Relaxed structures: WAl12

One point defect at a time was put into WAl12: W-on-Al antisite; Al interstitial; B interstitial. The perfect cell has 26 atoms. Its lattice was held, and the atoms relaxed.

A neutral W-on-Al antisite in WAl12 (Im-3), 26-atom cell, relaxed in PBE (GPAW):
26
Lattice="0 0 7.5929 -7.5929 0 0 0 -7.5929 0" pbc="T T T"
W -6.188 -5.326 0
Al -1.383 -5.213 0
Al -6.232 -2.442 0
Al -1.451 -2.327 0
W -7.575 -0.017 0
Al -2.315 -7.551 1.424
Al -3.834 -5.181 1.403
Al -5.223 0 1.4
Al -3.786 -2.351 1.472
Al -7.582 -6.172 2.335
Al -6.128 -3.837 2.345
Al -0.006 -1.454 2.343
Al -1.483 -3.788 2.382
Al -5.174 -6.169 3.796
Al -2.363 -6.089 3.796
W -3.808 -3.783 3.796
Al -5.243 -1.457 3.796
Al -2.375 -1.421 3.796
Al -6.128 -3.837 5.248
Al -1.483 -3.788 5.211
Al -0.006 -1.454 5.25
Al -7.582 -6.172 5.258
Al -3.786 -2.351 6.121
Al -2.315 -7.551 6.169
Al -3.834 -5.181 6.189
Al -5.223 0 6.193

A neutral Al interstitial in WAl12 (Im-3), 26-atom cell, relaxed in PBE (GPAW):
{"group": "Pmm2", "cell": {"a": 7.593, "b": 7.593, "c": 7.593}, "sites": [["Al", "1c", 0.5, 0, 0.9559], ["Al", "2e", 0.1936, 0, 0.3157], ["Al", "2e", 0.1982, 0, 0.6978], ["Al", "2f", 0.2808, 0.5, 0.8068], ["Al", "2f", 0.3072, 0.5, 0.1886], ["Al", "2g", 0, 0.3015, 0.6983], ["Al", "2g", 0, 0.3075, 0.3048], ["Al", "2h", 0.5, 0.203, 0.2225], ["Al", "2h", 0.5, 0.2509, 0.7608], ["Al", "4i", 0.1931, 0.1944, 0.0056], ["Al", "4i", 0.2946, 0.3065, 0.4945], ["W", "1b", 0, 0.5, 0.0064], ["W", "1c", 0.5, 0, 0.5108]]}

A neutral B interstitial in WAl12 (Im-3), 26-atom cell, relaxed in PBE (GPAW):
{"group": "Pmm2", "cell": {"a": 7.593, "b": 7.593, "c": 7.593}, "sites": [["Al", "2e", 0.2825, 0, 0.8215], ["Al", "2e", 0.3065, 0, 0.1915], ["Al", "2f", 0.1942, 0.5, 0.6858], ["Al", "2f", 0.1944, 0.5, 0.3072], ["Al", "2g", 0, 0.1912, 0.3025], ["Al", "2g", 0, 0.1923, 0.6852], ["Al", "2h", 0.5, 0.3066, 0.8007], ["Al", "2h", 0.5, 0.3093, 0.1902], ["Al", "4i", 0.1888, 0.3116, 0.9992], ["Al", "4i", 0.3149, 0.1942, 0.4955], ["B", "1c", 0.5, 0, 0.6529], ["W", "1a", 0, 0, 0.0031], ["W", "1d", 0.5, 0.5, 0.4975]]}
